Magnetic moments of Eu5Co2C6 (R-3m)

The starting structure is that of Dy5Co2B6 (R-3m), with Dy replaced by Eu, and B replaced by C.

VASP relaxed the atoms and the lattice in PBE+U, with PBE PAW potentials (C, Co, Eu), a 520 eV cutoff, Gaussian smearing of 0.1 eV, U = 6 eV on Eu f and 6×6×6 k-points along the computed cell's own vectors. The spins are collinear and spin–orbit coupling is left out, so no moment has an orbital part. An atom's moment is the part within a sphere round it, so the atoms' moments needn't add up to the cell's.

Computing times, on virtual CPUs of a shared Intel Xeon server
Method | k-points | Work | Runs | Total CPU time
PBE+U (VASP) | 6×6×6 | 1 cell of 13 atoms, relaxed | 12 | 100 h
A total includes any relaxation, mostly from another method's geometry, and further runs for band edges, spin states, other properties or references, whose cells and meshes can differ.

A machine-learned potential finds that the relaxed structure, once disturbed, distorts and gains about 189 meV per atom or more. The PBE+U formation energy is against the pure elements, each relaxed by the same method, and has no fitted corrections. In a test on known compounds, such values lay typically 0.05 eV per atom from measured enthalpies, and over 0.18 in one case of ten.

The crystal is trigonal (R-3m). Its 13-atom cell in extended XYZ format, in Å:
13
Lattice="5.5092 0 0 -2.7546 -4.7711 0 0 3.1807 -8.6918" pbc="T T T"
C 4.205 1.59 -4.346
C 2.03 0.335 -4.346
C -0.725 -1.925 -4.346
C 0.725 -1.925 -4.346
C 3.48 0.335 -4.346
C 1.305 1.59 -4.346
Co 0 0 -3.504
Co 2.755 -1.59 -5.188
Eu 0 0 0
Eu 0 0 -6.281
Eu 2.755 -1.59 -2.411
Eu 0 -3.181 -2.027
Eu 2.755 1.59 -6.665

Spin moments in μB, in the same order of atoms:
PBE+U: −0.03 −0.03 −0.03 −0.03 −0.03 −0.03 −0.20 −0.20 6.88 6.79 6.79 6.82 6.82

Property | Method and value
Net spin moment of the 13-atom cell | PBE+U gives 36.59 μB
Formation energy | PBE+U gives 0.571 eV/atom
Volume | PBE+U gives 17.57 Å³ per atom

In PBE+U the state given has antiparallel spins that don't cancel, and no gap or one of under 0.1 eV. Its spins started with sizes of 2.5 μB on Co and 7 μB on Eu. The crystal was first relaxed from a start with the spin of Eu opposed to those of the 3d metals, and one other pattern of signs was then tried at that geometry. That ended with much the same moments as the first. An order that wasn't tried may lie lower. The relaxation kept the symmetry of the atoms and their starting spins. Any distortions of under 0.02 Å were then averaged out.

As the formation energy is positive, the crystal is unstable against its elements in this method.